Sr3Cu2Sn2 (Immm)

Sr3Cu2Sn2 was built from Sr3Zn2Sn2 (Immm) by replacing Zn by Cu.

Structure relaxed by PBEsol in the program VASP. Also run on that structure: r2SCAN (VASP). Relaxed separately: the machine-learned potential PET-MAD-S 1.6.

Computing times, on virtual CPUs of a shared Intel Xeon server
Method | k-points | One run
PBEsol (VASP) | 9×9×9 | 3.7 min on 6 CPUs
r2SCAN (VASP) | 9×9×9 | 7.8 min on 12 CPUs
PET-MAD-S 1.6 | n/a | under 1 s on 1 CPU
One run is the wall time to compute the 7-atom cell from scratch, at fixed geometry with those k-points, plus any analysis of its bands, orbitals and charges, which differs between methods.

The density of states is a broadened average over interpolated bands, and can be 20% or more from the value at the Fermi level itself.

data_Sr3Cu2Sn2
_symmetry_space_group_name_H-M 'Immm'
_symmetry_Int_Tables_number 71
_cell_length_a 4.457
_cell_length_b 4.795
_cell_length_c 18.881
_cell_angle_alpha 90
_cell_angle_beta 90
_cell_angle_gamma 90
loop_
_atom_site_label
_atom_site_fract_x
_atom_site_fract_y
_atom_site_fract_z
Cu1 0 0 0.4358
Sr1 0 0 0
Sr2 0.5 0 0.1817
Sn1 0 0.5 0.1327

At 0 K, PET-MAD-S 1.6 finds no imaginary vibration in a supercell of 28 atoms.

Property | PBEsol | PET-MAD-S 1.6 | r2SCAN
Formation energy (eV/atom) | −0.397 | −0.464 | n/a
Volume per atom (Å³) | 28.82 | 29.60 | n/a
Bulk modulus (GPa) | n/a | 38 | n/a
Density of states at E_F (states/eV per atom) | 0.67 | n/a | 0.55

It has no band gap in PBEsol.